Computed properties of MoNi2Si2 (P4/mbm)

The starting structure is a calculated one from the Alexandria database (agm003018242).

The geometry is from r2SCAN (our DFT code, 500 eV cutoff) under symmetry constraints. Values from PBEsol (our DFT code), the machine-learned potential PET-OMat-S and SOGGA11 (VASP) follow a separate relaxation.

Computing times, on virtual CPUs of a shared Intel Xeon server
Method | k-points | One run
r2SCAN (our DFT code) | 5×5×12 | 82 s on 1 CPU
PBEsol (our DFT code) | 5×5×12 | 51 s on 1 CPU
SOGGA11 (VASP) | 5×5×12 | not given
LAK (VASP) | 5×5×12 | not given
HSE06 (our DFT code) | 5×5×11 | 95 s on 6 CPUs
PET-OMat-S | n/a | under 1 s on 1 CPU
One run is the wall time to compute the 10-atom cell from scratch, at fixed geometry with those k-points, plus any analysis of its bands, orbitals and charges, which differs between methods.

The properties listed below are for a state with no moment on Ni. SOGGA11 is a GGA of the Minnesota family, which keeps the gradient expansion to second order and was otherwise fitted to molecules. The density of states is a broadened average over interpolated bands, and can be 20% or more from the value at the Fermi level itself.

data_MoNi2Si2
_symmetry_space_group_name_H-M 'P4/mbm'
_symmetry_Int_Tables_number 127
_cell_length_a 6.733
_cell_length_b 6.733
_cell_length_c 2.611
_cell_angle_alpha 90
_cell_angle_beta 90
_cell_angle_gamma 90
loop_
_atom_site_label
_atom_site_fract_x
_atom_site_fract_y
_atom_site_fract_z
Si1 0.1495 0.3505 0
Ni1 0.3569 0.1431 0.5
Mo1 0 0 0

Property | r2SCAN | PBEsol | PET-OMat-S | SOGGA11
Formation energy (eV/atom) | −0.426 | −0.516 | −0.414 | −0.289
Volume per atom (Å³) | 11.83 | 11.78 | 12.14 | 12.54
Bulk modulus (GPa) | n/a | 231 | 205 | n/a
Density of states at E_F (states/eV per atom) | 0.14 | 0.15 | n/a | 0.21
Shear modulus (GPa) | n/a | 119 | 102 | n/a
Debye temperature from elasticity (K) | n/a | 578 | 537 | n/a
Highest phonon at Γ (cm⁻¹) | n/a | 441 | 412 | n/a

It has no band gap in r2SCAN, and the states at the Fermi level are mainly Mo d and Ni d. It has none in HSE06 either.

At 0 K, PBEsol in the program VASP finds no imaginary vibration at the zone centre.